Relaxed structures: Nb4W2C5

The amount of V in Nb4W2C5 was varied, by putting it in place of one W atom in cells of 33 and 22 atoms. In each cell the atoms and the lattice relaxed.

Nb4W2C5 (C2), relaxed in PBEsol:
{"group": "C2", "cell": {"a": 5.374, "b": 9.428, "c": 5.346, "beta": 109.53}, "sites": [["C", "2a", 0, 0.33, 0], ["C", "2a", 0, 0.6638, 0], ["C", "2b", 0, 0.1647, 0.5], ["C", "2b", 0, 0.5025, 0.5], ["C", "2b", 0, 0.8346, 0.5], ["Nb", "4c", 0.2398, 0.4995, 0.2613], ["Nb", "4c", 0.2422, 0.3252, 0.7453], ["W", "4c", 0.2362, 0.6775, 0.7393]]}

Nb4W2C5 (C2), relaxed in HISS:
{"group": "C2", "cell": {"a": 5.357, "b": 9.422, "c": 5.33, "beta": 109.64}, "sites": [["C", "2a", 0, 0.3305, 0], ["C", "2a", 0, 0.663, 0], ["C", "2b", 0, 0.1647, 0.5], ["C", "2b", 0, 0.5019, 0.5], ["C", "2b", 0, 0.8351, 0.5], ["Nb", "4c", 0.239, 0.4999, 0.262], ["Nb", "4c", 0.243, 0.3246, 0.7456], ["W", "4c", 0.2357, 0.6779, 0.738]]}

Nb4W2C5 (C2), relaxed in HSE06:
{"group": "C2", "cell": {"a": 5.375, "b": 9.451, "c": 5.348, "beta": 109.63}, "sites": [["C", "2a", 0, 0.3303, 0], ["C", "2a", 0, 0.6631, 0], ["C", "2b", 0, 0.1646, 0.5], ["C", "2b", 0, 0.5019, 0.5], ["C", "2b", 0, 0.8352, 0.5], ["Nb", "4c", 0.2388, 0.4998, 0.2624], ["Nb", "4c", 0.2426, 0.3245, 0.7454], ["W", "4c", 0.2355, 0.6781, 0.7381]]}

V substituting for W in Nb4W2C5 (C2), 16.7% V, relaxed in r2SCAN:
33
Lattice="0.8989 -4.7355 5.069 0.8982 4.7353 5.069 -7.2003 0.0005 5.049" pbc="T T T"
Nb -1.873 -0.009 1.324
C -0.901 -1.565 2.529
C -0.898 1.559 2.532
W -0.066 -3.042 3.742
Nb 0.093 0.006 3.741
Nb -0.034 3.07 3.782
C -4.502 1.542 5.057
C -1.801 3.126 5.064
Nb -3.569 3.074 6.348
W -3.541 -3.035 6.373
Nb -0.865 -1.662 6.351
Nb -3.678 0.006 6.399
W -0.838 1.689 6.378
C -2.703 -4.709 7.597
C -2.702 -1.567 7.595
C -5.383 0.05 7.607
C 0.003 0.024 7.6
C -2.727 1.562 7.611
C -5.392 3.146 7.604
W -1.866 -3.045 8.815
Nb -4.542 -1.666 8.829
Nb -1.72 -0.002 8.799
V -4.584 1.725 8.786
Nb -1.852 3.063 8.844
Nb -4.432 4.713 8.801
C -6.3 -1.61 10.118
C -6.275 1.548 10.101
C -0.904 1.543 10.131
C -3.617 3.103 10.107
W -5.332 -3.046 11.446
Nb -5.479 -0.003 11.445
Nb -5.366 3.067 11.39
C -4.503 1.558 12.652

V substituting for W in Nb4W2C5 (C2), 16.7% V, relaxed in PBEsol:
33
Lattice="0.8937 -4.7017 5.0379 0.8921 4.7 5.0366 -7.1555 0.0005 5.0175" pbc="T T T"
C -0.896 -1.555 2.513
C -0.893 1.548 2.516
W -0.058 -3.028 3.722
Nb 0.088 0.004 3.723
Nb -0.032 3.054 3.754
C -4.474 1.535 5.025
C -1.79 3.105 5.032
W -3.525 -3.022 6.331
Nb -0.861 -1.645 6.315
W -0.84 1.668 6.336
Nb -3.549 3.056 6.311
Nb -0.966 4.691 6.347
Nb -3.653 0.003 6.352
C -2.687 -4.677 7.549
C -2.685 -1.557 7.547
C 0.002 0.023 7.552
C -5.349 0.05 7.56
C -2.713 1.549 7.564
C -5.359 3.123 7.556
Nb -1.715 -0.005 8.748
V -4.549 1.705 8.73
Nb -4.408 4.679 8.749
W -1.846 -3.032 8.761
Nb -4.512 -1.648 8.772
Nb -1.839 3.046 8.786
C -6.235 1.541 10.038
C -3.596 3.08 10.042
C -6.26 -1.597 10.056
C -0.898 1.535 10.067
Nb -5.333 3.051 11.324
W -5.306 -3.033 11.374
Nb -5.441 -0.006 11.369
C -4.474 1.545 12.573

V substituting for W in Nb4W2C5 (C2), 16.7% V, relaxed in HISS:
33
Lattice="0.8873 -4.6957 5.0192 0.887 4.6949 5.0186 -7.1338 -0.0001 5.0037" pbc="T T T"
C -0.894 -1.548 2.505
C -0.892 1.547 2.508
W -0.065 -3.02 3.706
Nb 0.089 0.007 3.708
Nb -0.035 3.045 3.744
C -4.462 1.525 5.01
C -1.786 3.109 5.015
W -3.513 -3.014 6.312
Nb -0.865 -1.648 6.29
Nb -3.646 0.004 6.335
W -0.833 1.67 6.315
Nb -3.54 3.046 6.287
Nb -0.967 4.687 6.327
C -2.681 -4.674 7.523
C -2.681 -1.551 7.522
C -5.333 0.048 7.54
C -0.001 0.018 7.526
C -2.712 1.547 7.541
C -5.34 3.116 7.538
W -1.848 -3.023 8.73
Nb -4.499 -1.652 8.745
Nb -1.712 0 8.715
V -4.549 1.718 8.699
Nb -4.394 4.674 8.72
Nb -1.835 3.036 8.756
C -6.245 -1.589 10.023
C -6.21 1.53 10.001
C -0.902 1.526 10.032
C -3.592 3.077 10.004
W -5.293 -3.025 11.338
Nb -5.429 -0.006 11.337
Nb -5.325 3.041 11.284
C -4.466 1.544 12.533

V substituting for W in Nb4W2C5 (C2), 16.7% V, relaxed in HSE06:
33
Lattice="0.8909 -4.7117 5.0356 0.8903 4.7103 5.0344 -7.1579 -0.0002 5.019" pbc="T T T"
Nb -1.862 -0.008 1.315
C -0.897 -1.554 2.512
C -0.894 1.551 2.516
W -0.064 -3.029 3.717
Nb 0.091 0.007 3.718
Nb -0.035 3.054 3.754
C -4.476 1.532 5.026
C -1.792 3.116 5.031
W -3.525 -3.024 6.333
Nb -0.866 -1.655 6.312
W -0.838 1.676 6.336
Nb -3.551 3.056 6.308
Nb -3.659 0.004 6.356
C -2.69 -4.69 7.547
C -2.69 -1.556 7.546
C -0.001 0.018 7.549
C -5.351 0.048 7.563
C -2.719 1.551 7.564
C -5.359 3.128 7.56
Nb -1.715 -0.002 8.742
V -4.561 1.721 8.727
Nb -4.407 4.69 8.745
W -1.854 -3.033 8.756
Nb -4.515 -1.658 8.771
Nb -1.842 3.045 8.783
C -6.234 1.537 10.034
C -3.603 3.087 10.036
C -6.265 -1.596 10.055
C -0.903 1.532 10.064
Nb -5.34 3.051 11.32
W -5.309 -3.035 11.374
Nb -5.448 -0.006 11.374
C -4.48 1.548 12.571

V substituting for W in Nb4W2C5 (C2), 25% V, relaxed in r2SCAN:
22
Lattice="-5.3931 0.0003 -0.0121 -2.6969 4.7307 -0.0062 -1.7928 0.0005 -10.1348" pbc="T T T"
C -4.486 1.543 -10.138
C -7.183 3.124 -10.142
Nb -3.56 3.076 -8.854
Nb -3.66 0.001 -8.789
W -6.215 1.689 -8.831
C -5.371 0.05 -7.585
C -2.715 1.564 -7.585
C -5.381 3.142 -7.589
V -4.583 1.73 -6.408
Nb -7.239 3.056 -6.368
Nb -4.399 4.726 -6.407
C -6.268 1.544 -5.098
C -3.609 3.097 -5.095
W -2.628 1.694 -3.755
Nb -5.351 3.064 -3.808
Nb -8.17 4.727 -3.765
C -7.19 3.163 -2.554
C -1.796 0.025 -2.539
C -4.493 1.558 -2.549
W -6.356 1.683 -1.33
Nb -3.633 3.074 -1.293
Nb -6.219 4.718 -1.337

V substituting for W in Nb4W2C5 (C2), 25% V, relaxed in PBEsol:
22
Lattice="-5.3579 0.001 -0.0124 -2.6798 4.6959 -0.0075 -1.7819 0.0031 -10.0701" pbc="T T T"
C -4.458 1.539 -10.073
C -7.137 3.107 -10.077
W -6.185 1.671 -8.774
Nb -3.539 3.062 -8.793
Nb -6.313 4.698 -8.747
C -5.336 0.053 -7.536
C -2.701 1.555 -7.534
C -5.347 3.123 -7.542
V -4.546 1.712 -6.369
Nb -4.378 4.692 -6.361
Nb -7.188 3.044 -6.33
C -6.226 1.538 -5.068
C -3.587 3.076 -5.065
Nb -5.318 3.048 -3.782
W -2.619 1.673 -3.736
Nb -8.113 4.691 -3.749
C -1.785 0.025 -2.524
C -4.463 1.546 -2.535
C -7.143 3.14 -2.539
W -6.306 1.665 -1.321
Nb -3.608 3.057 -1.289
Nb -6.182 4.685 -1.325

V substituting for W in Nb4W2C5 (C2), 25% V, relaxed in HISS:
22
Lattice="-5.3394 -0.001 -0.0087 -2.6688 4.6892 -0.0049 -1.7689 0.0007 -10.033" pbc="T T T"
C -4.434 1.524 -10.034
C -7.106 3.103 -10.037
Nb -3.525 3.052 -8.764
W -6.15 1.672 -8.741
Nb -6.283 4.689 -8.704
C -5.311 0.05 -7.503
C -2.689 1.554 -7.504
C -5.317 3.113 -7.504
V -4.538 1.728 -6.341
Nb -7.159 3.034 -6.302
Nb -4.353 4.689 -6.336
C -6.192 1.528 -5.05
C -3.573 3.071 -5.048
Nb -5.298 3.036 -3.766
W -2.6 1.67 -3.719
Nb -8.085 4.682 -3.727
C -1.776 0.017 -2.514
C -4.446 1.54 -2.522
C -7.116 3.135 -2.525
W -6.288 1.661 -1.312
Nb -3.592 3.045 -1.279
Nb -6.154 4.676 -1.318

V substituting for W in Nb4W2C5 (C2), 25% V, relaxed in HSE06:
22
Lattice="-5.3586 -0.0004 -0.0098 -2.679 4.7047 -0.0058 -1.7773 0.0018 -10.0671" pbc="T T T"
C -4.452 1.532 -10.068
C -7.133 3.113 -10.072
W -6.175 1.679 -8.77
Nb -3.536 3.062 -8.793
Nb -6.311 4.705 -8.734
C -5.333 0.051 -7.53
C -2.7 1.558 -7.53
C -5.34 3.126 -7.532
V -4.554 1.729 -6.365
Nb -4.369 4.703 -6.361
Nb -7.188 3.044 -6.325
C -6.218 1.535 -5.067
C -3.587 3.082 -5.065
Nb -5.316 3.045 -3.779
W -2.61 1.679 -3.731
Nb -8.116 4.698 -3.739
C -1.782 0.019 -2.522
C -4.462 1.546 -2.531
C -7.143 3.148 -2.535
W -6.312 1.671 -1.32
Nb -3.607 3.055 -1.286
Nb -6.175 4.693 -1.326
